Relaxed structures: InSb5Te9

One point defect at a time was put into InSb5Te9: Sb vacancy (site 4 of 5); Te vacancy (site 5 of 9). The perfect cell has 45 atoms. Its lattice was held, and the atoms relaxed.

InSb5Te9 (P3m1), relaxed in LDA (CP2K):
{"group": "P3m1", "cell": {"a": 4.273, "c": 29.412}, "sites": [["In", "1a", 0, 0, 0.6003], ["Sb", "1a", 0, 0, 0.4013], ["Sb", "1b", "1/3", "2/3", 0.0649], ["Sb", "1b", "1/3", "2/3", 0.2688], ["Sb", "1c", "2/3", "1/3", 0.7307], ["Sb", "1c", "2/3", "1/3", 0.9326], ["Te", "1a", 0, 0, 0.2106], ["Te", "1a", 0, 0, 0.7882], ["Te", "1a", 0, 0, 0.9985], ["Te", "1b", "1/3", "2/3", 0.4586], ["Te", "1b", "1/3", "2/3", 0.6643], ["Te", "1b", "1/3", "2/3", 0.8747], ["Te", "1c", "2/3", "1/3", 0.1226], ["Te", "1c", "2/3", "1/3", 0.3341], ["Te", "1c", "2/3", "1/3", 0.5498]]}

A neutral Sb vacancy (site 4 of 5) in InSb5Te9 (P3m1), 45-atom cell, relaxed in r2SCAN+D3(BJ) (our DFT code):
{"group": "P31m", "cell": {"a": 7.412, "c": 30.698}, "sites": [["In", "3c", 0, 0.6514, 0.3926], ["Sb", "1a", 0, 0, 0.0707], ["Sb", "2b", "1/3", "2/3", 0.0696], ["Sb", "2b", "1/3", "2/3", 0.268], ["Sb", "3c", 0, 0.3328, 0.9397], ["Sb", "3c", 0, 0.3339, 0.7281], ["Sb", "3c", 0, 0.667, 0.5982], ["Te", "1a", 0, 0, 0.4377], ["Te", "1a", 0, 0, 0.6637], ["Te", "1a", 0, 0, 0.8839], ["Te", "2b", "1/3", "2/3", 0.445], ["Te", "2b", "1/3", "2/3", 0.6641], ["Te", "2b", "1/3", "2/3", 0.8842], ["Te", "3c", 0, 0.332, 0.543], ["Te", "3c", 0, 0.333, 0.1254], ["Te", "3c", 0, 0.3346, 0.3319], ["Te", "3c", 0, 0.6665, 0.0044], ["Te", "3c", 0, 0.6667, 0.7839], ["Te", "3c", 0, 0.6671, 0.2191]]}

A neutral Sb vacancy (site 4 of 5) in InSb5Te9 (P3m1), 45-atom cell, relaxed in rVV10 (our DFT code):
{"group": "P31m", "cell": {"a": 7.605, "c": 30.387}, "sites": [["In", "3c", 0, 0.6552, 0.3937], ["Sb", "1a", 0, 0, 0.0749], ["Sb", "2b", "1/3", "2/3", 0.072], ["Sb", "2b", "1/3", "2/3", 0.2657], ["Sb", "3c", 0, 0.3326, 0.7297], ["Sb", "3c", 0, 0.334, 0.9378], ["Sb", "3c", 0, 0.6659, 0.5947], ["Te", "1a", 0, 0, 0.4431], ["Te", "1a", 0, 0, 0.6635], ["Te", "1a", 0, 0, 0.8806], ["Te", "2b", "1/3", "2/3", 0.4483], ["Te", "2b", "1/3", "2/3", 0.6632], ["Te", "2b", "1/3", "2/3", 0.8805], ["Te", "3c", 0, 0.3313, 0.3325], ["Te", "3c", 0, 0.3327, 0.538], ["Te", "3c", 0, 0.3353, 0.13], ["Te", "3c", 0, 0.6661, 0.0046], ["Te", "3c", 0, 0.6667, 0.7871], ["Te", "3c", 0, 0.6784, 0.2169]]}

A neutral Sb vacancy (site 4 of 5) in InSb5Te9 (P3m1), 45-atom cell, relaxed in LDA (CP2K):
{"group": "P31m", "cell": {"a": 7.4, "c": 29.412}, "sites": [["In", "3c", 0, 0.6563, 0.3936], ["Sb", "1a", 0, 0, 0.0754], ["Sb", "2b", "1/3", "2/3", 0.0721], ["Sb", "2b", "1/3", "2/3", 0.2663], ["Sb", "3c", 0, 0.3327, 0.7296], ["Sb", "3c", 0, 0.3343, 0.938], ["Sb", "3c", 0, 0.6662, 0.5945], ["Te", "1a", 0, 0, 0.4442], ["Te", "1a", 0, 0, 0.6632], ["Te", "1a", 0, 0, 0.8794], ["Te", "2b", "1/3", "2/3", 0.4488], ["Te", "2b", "1/3", "2/3", 0.6631], ["Te", "2b", "1/3", "2/3", 0.8794], ["Te", "3c", 0, 0.3314, 0.333], ["Te", "3c", 0, 0.3328, 0.5365], ["Te", "3c", 0, 0.3361, 0.1316], ["Te", "3c", 0, 0.6665, 0.0047], ["Te", "3c", 0, 0.6668, 0.7883], ["Te", "3c", 0, 0.676, 0.2153]]}

A neutral Te vacancy (site 5 of 9) in InSb5Te9 (P3m1), 45-atom cell, relaxed in r2SCAN+D3(BJ) (our DFT code):
{"group": "P31m", "cell": {"a": 7.412, "c": 30.698}, "sites": [["In", "3c", 0, 0.336, 0.4004], ["Sb", "1a", 0, 0, 0.7241], ["Sb", "1a", 0, 0, 0.9365], ["Sb", "2b", "1/3", "2/3", 0.7291], ["Sb", "2b", "1/3", "2/3", 0.9366], ["Sb", "3c", 0, 0.3221, 0.599], ["Sb", "3c", 0, 0.6667, 0.0653], ["Sb", "3c", 0, 0.6686, 0.2725], ["Te", "1a", 0, 0, 0.1206], ["Te", "1a", 0, 0, 0.3365], ["Te", "2b", "1/3", "2/3", 0.1206], ["Te", "2b", "1/3", "2/3", 0.3376], ["Te", "2b", "1/3", "2/3", 0.5479], ["Te", "3c", 0, 0.3327, 0.2176], ["Te", "3c", 0, 0.3335, 0.001], ["Te", "3c", 0, 0.3352, 0.7829], ["Te", "3c", 0, 0.6624, 0.6635], ["Te", "3c", 0, 0.6668, 0.8813], ["Te", "3c", 0, 0.6703, 0.4486]]}

A neutral Te vacancy (site 5 of 9) in InSb5Te9 (P3m1), 45-atom cell, relaxed in rVV10 (our DFT code):
{"group": "P31m", "cell": {"a": 7.605, "c": 30.387}, "sites": [["In", "3c", 0, 0.3383, 0.403], ["Sb", "1a", 0, 0, 0.7284], ["Sb", "1a", 0, 0, 0.9344], ["Sb", "2b", "1/3", "2/3", 0.7297], ["Sb", "2b", "1/3", "2/3", 0.9344], ["Sb", "3c", 0, 0.326, 0.5966], ["Sb", "3c", 0, 0.6668, 0.0672], ["Sb", "3c", 0, 0.6697, 0.2712], ["Te", "1a", 0, 0, 0.1239], ["Te", "1a", 0, 0, 0.3362], ["Te", "2b", "1/3", "2/3", 0.1237], ["Te", "2b", "1/3", "2/3", 0.338], ["Te", "2b", "1/3", "2/3", 0.5434], ["Te", "3c", 0, 0.3328, 0.2147], ["Te", "3c", 0, 0.3331, 0.7861], ["Te", "3c", 0, 0.3336, 0.0005], ["Te", "3c", 0, 0.6591, 0.6626], ["Te", "3c", 0, 0.6666, 0.8775], ["Te", "3c", 0, 0.6732, 0.4528]]}

A neutral Te vacancy (site 5 of 9) in InSb5Te9 (P3m1), 45-atom cell, relaxed in LDA (CP2K):
{"group": "P31m", "cell": {"a": 7.4, "c": 29.412}, "sites": [["In", "3c", 0, 0.3368, 0.4018], ["Sb", "1a", 0, 0, 0.7274], ["Sb", "1a", 0, 0, 0.9341], ["Sb", "2b", "1/3", "2/3", 0.7307], ["Sb", "2b", "1/3", "2/3", 0.9348], ["Sb", "3c", 0, 0.3274, 0.5976], ["Sb", "3c", 0, 0.6668, 0.0674], ["Sb", "3c", 0, 0.6684, 0.2705], ["Te", "1a", 0, 0, 0.1258], ["Te", "1a", 0, 0, 0.3363], ["Te", "2b", "1/3", "2/3", 0.1252], ["Te", "2b", "1/3", "2/3", 0.3371], ["Te", "2b", "1/3", "2/3", 0.5431], ["Te", "3c", 0, 0.3314, 0.7879], ["Te", "3c", 0, 0.3331, 0.0008], ["Te", "3c", 0, 0.3331, 0.2127], ["Te", "3c", 0, 0.6589, 0.6637], ["Te", "3c", 0, 0.6652, 0.8765], ["Te", "3c", 0, 0.6713, 0.452]]}
